Relaxed structures: Cr2PAs

Films of Cr2PAs with (100) faces were cut to different thicknesses. Each has the bulk's composition, and bare surfaces. Indices refer to the conventional cell of the ordered crystal (Pmn21). The in-plane lattice was held at the bulk's, and all atoms relaxed.

The (100) surface of Cr2PAs (Pmn21), 4.7 Å film, relaxed in PBEsol (GPAW) (doubtful):
12
Lattice="5.4623 0 0 0 5.9854 0 0 0 16.1107" pbc="T T F"
As 0.327 3.361 6.318
P 3.062 5.666 6.426
Cr 1.403 1.136 7.007
Cr 4.027 1.851 7.018
As 5.039 0.075 8.055
P 2.232 2.876 8.055
Cr 4.136 4.011 8.055
Cr 1.583 4.923 8.055
Cr 1.403 1.136 9.104
Cr 4.027 1.851 9.092
P 3.062 5.666 9.685
As 0.327 3.361 9.793

The (100) surface of Cr2PAs (Pmn21), 6.2 Å film, relaxed in PBEsol (GPAW) (doubtful):
16
Lattice="5.4623 0 0 0 5.9854 0 0 0 17.6661" pbc="T T F"
As 0.356 3.311 6.417
P 3.117 5.623 6.518
Cr 1.516 1.179 6.729
Cr 3.927 1.856 6.76
As 5.138 0.365 8.011
Cr 4.086 4.072 8.042
P 2.327 2.663 8.104
Cr 1.511 4.873 8.06
Cr 1.377 1.079 9.624
Cr 3.951 1.881 9.606
P 3.136 5.655 9.562
As 0.324 3.357 9.655
Cr 3.947 4.172 10.937
Cr 1.536 4.848 10.906
P 2.345 2.631 11.148
As 5.106 0.318 11.249

The (100) surface of Cr2PAs (Pmn21), 7.8 Å film, relaxed in PBEsol (GPAW) (doubtful):
20
Lattice="5.4623 0 0 0 5.9854 0 0 0 19.2215" pbc="T T F"
As 0.374 3.309 6.372
P 3.096 5.63 6.514
Cr 1.502 1.18 6.715
Cr 3.925 1.881 6.752
Cr 4.079 4.05 7.941
As 5.117 0.374 8.008
Cr 1.487 4.891 8.036
P 2.312 2.672 8.095
Cr 1.42 1.116 9.611
Cr 3.928 1.833 9.611
As 0.267 3.415 9.611
P 3.077 5.518 9.611
P 2.312 2.672 11.127
As 5.117 0.374 11.214
Cr 1.487 4.891 11.185
Cr 4.079 4.05 11.281
Cr 1.502 1.18 12.507
Cr 3.925 1.881 12.47
P 3.096 5.63 12.707
As 0.374 3.309 12.85

The (100) surface of Cr2PAs (Pmn21), 9.3 Å film, relaxed in PBEsol (GPAW) (doubtful):
24
Lattice="5.4623 0 0 0 5.9854 0 0 0 20.7769" pbc="T T F"
As 0.385 3.306 6.364
P 3.12 5.636 6.491
Cr 1.515 1.177 6.74
Cr 3.938 1.881 6.759
As 5.121 0.356 7.992
Cr 4.104 4.058 7.959
Cr 1.514 4.903 8.014
P 2.325 2.693 8.089
Cr 1.429 1.119 9.545
Cr 3.963 1.837 9.573
As 0.303 3.414 9.607
P 3.085 5.535 9.606
As 5.159 0.421 11.17
P 2.378 2.542 11.171
Cr 4.034 4.112 11.232
Cr 1.5 4.83 11.203
P 3.137 5.685 12.688
Cr 1.359 1.065 12.818
Cr 3.948 1.91 12.763
As 0.341 3.349 12.785
Cr 3.947 4.17 14.037
Cr 1.525 4.873 14.017
P 2.342 2.643 14.286
As 5.077 0.313 14.413
